Relaxed structures from a DFT study of Ru on Ga's site in GaP (F-43m)

They can include metastable forms and reference structures, such as a clean host or a free molecule. Learned potentials proposed many of the starting structures, and made any amorphous part.

A periodic cell (Ga26P27Ru, atomic moments summing to 0.7 μB), relaxed in r2SCAN:
54
Lattice="-8.178 0 8.178 0 8.178 8.178 -8.178 8.178 0" pbc="T T T"
Ga -2.714 0.017 2.713
Ga -2.719 5.438 2.722
Ga -8.173 5.47 2.72
Ga -8.175 10.882 2.721
Ga -5.425 8.165 2.755
P -4.09 4.084 4.089
P -6.809 6.807 4.099
P -9.539 9.537 4.099
Ga -2.752 8.171 5.425
Ga -5.467 0.018 5.466
Ga -2.725 2.733 5.454
Ga -5.457 5.439 5.46
Ga -10.905 5.452 5.453
Ga -8.175 8.174 5.456
Ga -5.453 10.904 5.453
P -6.821 4.066 6.82
P -9.539 6.808 6.818
P -4.097 6.811 6.81
P -12.258 9.538 6.819
P -6.817 9.542 6.818
P -9.54 12.272 6.815
Ru -8.184 0.061 8.175
Ga -8.179 5.442 8.178
Ga -13.638 5.471 8.186
Ga -2.715 5.475 8.17
Ga -10.901 8.174 8.182
Ga -5.457 8.175 8.176
Ga -13.638 10.881 8.181
Ga -8.178 10.912 8.179
Ga -2.725 10.888 8.17
P -9.536 4.067 9.536
P -12.257 6.807 9.549
P -6.818 6.807 9.539
P -9.539 9.542 9.54
P -4.095 9.538 9.537
P -12.265 12.266 9.541
P -6.814 12.272 9.543
P -9.465 15.055 9.479
P -14.988 9.441 9.551
Ga -5.453 5.452 10.904
Ga -8.18 8.175 10.9
Ga -10.904 10.904 10.904
Ga -5.455 10.907 10.902
P -9.546 6.81 12.26
P -6.819 9.54 12.262
P -12.268 9.553 12.267
P -14.992 12.266 12.27
P -9.546 12.27 12.263
P -12.268 14.999 12.269
Ga -8.184 5.475 13.64
Ga -8.189 10.889 13.629
P -9.556 9.469 14.975
P -12.271 12.269 14.991
P -15.058 15.056 15.07
